Relaxed structures: Co3O4

In Co3O4, every O atom was replaced by N or S. Each began in the structure of Co3O4, and the atoms and the lattice relaxed within its symmetry.

Co3N4 (F-43m), held on the lattice of Co3O4, relaxed in PBE (VASP) (doubtful):
{"group": "F-43m", "cell": {"a": 8.094}, "sites": [["Co", "4a", 0, 0, 0], ["Co", "4d", 0.25, 0.25, 0.75], ["Co", "16e", 0.1254, 0.1254, 0.3746], ["N", "16e", 0.1183, 0.1183, 0.6183], ["N", "16e", 0.1313, 0.1313, 0.1313]]}
